Relaxed structures: Nb3AlC2N2

One point defect at a time was put into Nb3AlC2N2: N-on-C antisite (site 1 of 2); N vacancy (next to 3 Al and 1 Nb); Nb vacancy (next to 4 C). The perfect cell has 32 atoms. Its lattice was held, and the atoms relaxed.

A neutral N-on-C antisite (site 1 of 2) in Nb3AlC2N2 (P3m1), 32-atom cell, relaxed in r2SCAN:
{"group": "P3m1", "cell": {"a": 6.529, "c": 11.263}, "sites": [["Al", "1c", "2/3", "1/3", 0.2442], ["Al", "3d", 0.165, 0.33, 0.2523], ["C", "1c", "2/3", "1/3", 0.5531], ["C", "3d", 0.1682, 0.3363, 0.554], ["C", "3d", 0.5012, 0.0023, 0.8218], ["N", "1a", 0, 0, 0.3004], ["N", "1a", 0, 0, 0.8232], ["N", "1c", "2/3", "1/3", 0.0762], ["N", "3d", 0.1578, 0.3156, 0.0847], ["N", "3d", 0.5002, 0.0003, 0.2951], ["Nb", "1a", 0, 0, 0.4907], ["Nb", "1a", 0, 0, 0.9971], ["Nb", "1c", "2/3", "1/3", 0.7387], ["Nb", "3d", 0.0206, 0.5103, 0.9986], ["Nb", "3d", 0.1641, 0.3281, 0.7402], ["Nb", "3d", 0.5, 0, 0.4855]]}

A neutral N-on-C antisite (site 1 of 2) in Nb3AlC2N2 (P3m1), 32-atom cell, relaxed in PBEsol:
{"group": "P3m1", "cell": {"a": 6.488, "c": 11.226}, "sites": [["Al", "1c", "2/3", "1/3", 0.2483], ["Al", "3d", 0.1659, 0.3318, 0.2521], ["C", "1c", "2/3", "1/3", 0.5532], ["C", "3d", 0.1672, 0.3345, 0.5549], ["C", "3d", 0.5005, 0.0009, 0.8204], ["N", "1a", 0, 0, 0.2994], ["N", "1a", 0, 0, 0.8221], ["N", "1c", "2/3", "1/3", 0.0783], ["N", "3d", 0.1627, 0.3253, 0.0837], ["N", "3d", 0.5003, 0.0007, 0.2971], ["Nb", "1a", 0, 0, 0.4882], ["Nb", "1a", 0, 0, 0.9958], ["Nb", "1c", "2/3", "1/3", 0.7385], ["Nb", "3d", 0.0007, 0.5004, 0.4859], ["Nb", "3d", 0.0073, 0.5036, 0.9979], ["Nb", "3d", 0.164, 0.3281, 0.7402]]}

A neutral N vacancy (next to 3 Al and 1 Nb) in Nb3AlC2N2 (P3m1), 32-atom cell, relaxed in r2SCAN:
{"group": "P3m1", "cell": {"a": 6.529, "c": 11.263}, "sites": [["Al", "1c", "2/3", "1/3", 0.2411], ["Al", "3d", 0.1672, 0.3343, 0.258], ["C", "1a", 0, 0, 0.8241], ["C", "1c", "2/3", "1/3", 0.5519], ["C", "3d", 0.1683, 0.3367, 0.5547], ["C", "3d", 0.5018, 0.0036, 0.821], ["N", "1c", "2/3", "1/3", 0.0734], ["N", "3d", 0.1577, 0.3154, 0.0887], ["N", "3d", 0.5014, 0.0027, 0.2916], ["Nb", "1a", 0, 0, 0.004], ["Nb", "1a", 0, 0, 0.4846], ["Nb", "1c", "2/3", "1/3", 0.7377], ["Nb", "3d", 0.0007, 0.5004, 0.4817], ["Nb", "3d", 0.0226, 0.5113, 0.9981], ["Nb", "3d", 0.165, 0.3299, 0.7415]]}

A neutral N vacancy (next to 3 Al and 1 Nb) in Nb3AlC2N2 (P3m1), 32-atom cell, relaxed in PBEsol:
{"group": "P3m1", "cell": {"a": 6.488, "c": 11.226}, "sites": [["Al", "1c", "2/3", "1/3", 0.245], ["Al", "3d", 0.1654, 0.3308, 0.2582], ["C", "1a", 0, 0, 0.8202], ["C", "1c", "2/3", "1/3", 0.5512], ["C", "3d", 0.1673, 0.3345, 0.5554], ["C", "3d", 0.5022, 0.0044, 0.8215], ["N", "1c", "2/3", "1/3", 0.0758], ["N", "3d", 0.1595, 0.319, 0.0871], ["N", "3d", 0.5014, 0.0027, 0.2929], ["Nb", "1a", 0, 0, 0.0002], ["Nb", "1a", 0, 0, 0.4825], ["Nb", "1c", "2/3", "1/3", 0.7372], ["Nb", "3d", 0.0017, 0.5008, 0.4818], ["Nb", "3d", 0.013, 0.5065, 0.9988], ["Nb", "3d", 0.166, 0.3321, 0.7412]]}

A neutral Nb vacancy (next to 4 C) in Nb3AlC2N2 (P3m1), 32-atom cell, relaxed in r2SCAN:
{"group": "P3m1", "cell": {"a": 6.529, "c": 11.263}, "sites": [["Al", "1c", "2/3", "1/3", 0.255], ["Al", "3d", 0.1681, 0.3361, 0.2475], ["C", "1a", 0, 0, 0.8186], ["C", "1c", "2/3", "1/3", 0.5436], ["C", "3d", 0.0069, 0.5035, 0.8243], ["C", "3d", 0.1666, 0.3333, 0.5586], ["N", "1a", 0, 0, 0.2921], ["N", "1c", "2/3", "1/3", 0.0842], ["N", "3d", 0.0016, 0.5008, 0.2965], ["N", "3d", 0.1757, 0.3514, 0.0788], ["Nb", "1a", 0, 0, 0.4849], ["Nb", "1a", 0, 0, 0.9916], ["Nb", "3d", 0.1732, 0.3464, 0.7454], ["Nb", "3d", 0.5013, 0.0027, 0.487], ["Nb", "3d", 0.5062, 0.0124, 0.9983]]}

A neutral Nb vacancy (next to 4 C) in Nb3AlC2N2 (P3m1), 32-atom cell, relaxed in PBEsol:
{"group": "P3m1", "cell": {"a": 6.488, "c": 11.226}, "sites": [["Al", "1c", "2/3", "1/3", 0.2558], ["Al", "3d", 0.1678, 0.3356, 0.2483], ["C", "1a", 0, 0, 0.8177], ["C", "1c", "2/3", "1/3", 0.5471], ["C", "3d", 0.003, 0.5015, 0.8226], ["C", "3d", 0.1665, 0.333, 0.5592], ["N", "1a", 0, 0, 0.2933], ["N", "1c", "2/3", "1/3", 0.0845], ["N", "3d", 0.0017, 0.5009, 0.2975], ["N", "3d", 0.1743, 0.3487, 0.0778], ["Nb", "1a", 0, 0, 0.4851], ["Nb", "1a", 0, 0, 0.9917], ["Nb", "3d", 0.1725, 0.3451, 0.7451], ["Nb", "3d", 0.5013, 0.0026, 0.4871], ["Nb", "3d", 0.5064, 0.0127, 0.9971]]}
